Relaxed structures: Mn2CuAu3

Shear strain was applied to Mn2CuAu3 between [001] and [100]. The strain is the decrease of the right angle between them, in hundredths of a radian. Indices refer to the conventional cell of the ordered crystal (Cmmm). On the tetragonal axes of the simpler crystal in which Mn and Cu aren't told apart, [001] is of the type <001> and [100] is of the type <110>. Only the atoms relaxed in the strained cells.

Mn2CuAu3 (Cmmm), +1.2% shear strain between [001] and [100], spin-polarized, relaxed in PBEsol (VASP):
{"group": "C2/m", "cell": {"a": 4.041, "b": 12.153, "c": 3.687, "beta": 90.69}, "sites": [["Au", "2d", 0, 0.5, 0.5], ["Au", "4h", 0, 0.1644, 0.5], ["Cu", "2a", 0, 0, 0], ["Mn", "4g", 0, 0.3312, 0]]}

Mn2CuAu3 (Cmmm), +2.4% shear strain between [001] and [100], spin-polarized, relaxed in PBEsol (VASP):
{"group": "C2/m", "cell": {"a": 4.041, "b": 12.153, "c": 3.687, "beta": 91.38}, "sites": [["Au", "2d", 0, 0.5, 0.5], ["Au", "4h", 0, 0.1644, 0.5], ["Cu", "2a", 0, 0, 0], ["Mn", "4g", 0, 0.3312, 0]]}

Mn2CuAu3 (Cmmm), +3.6% shear strain between [001] and [100], spin-polarized, relaxed in PBEsol (VASP):
{"group": "C2/m", "cell": {"a": 4.041, "b": 12.153, "c": 3.687, "beta": 92.06}, "sites": [["Au", "2d", 0, 0.5, 0.5], ["Au", "4h", 0, 0.1644, 0.5], ["Cu", "2a", 0, 0, 0], ["Mn", "4g", 0, 0.3312, 0]]}
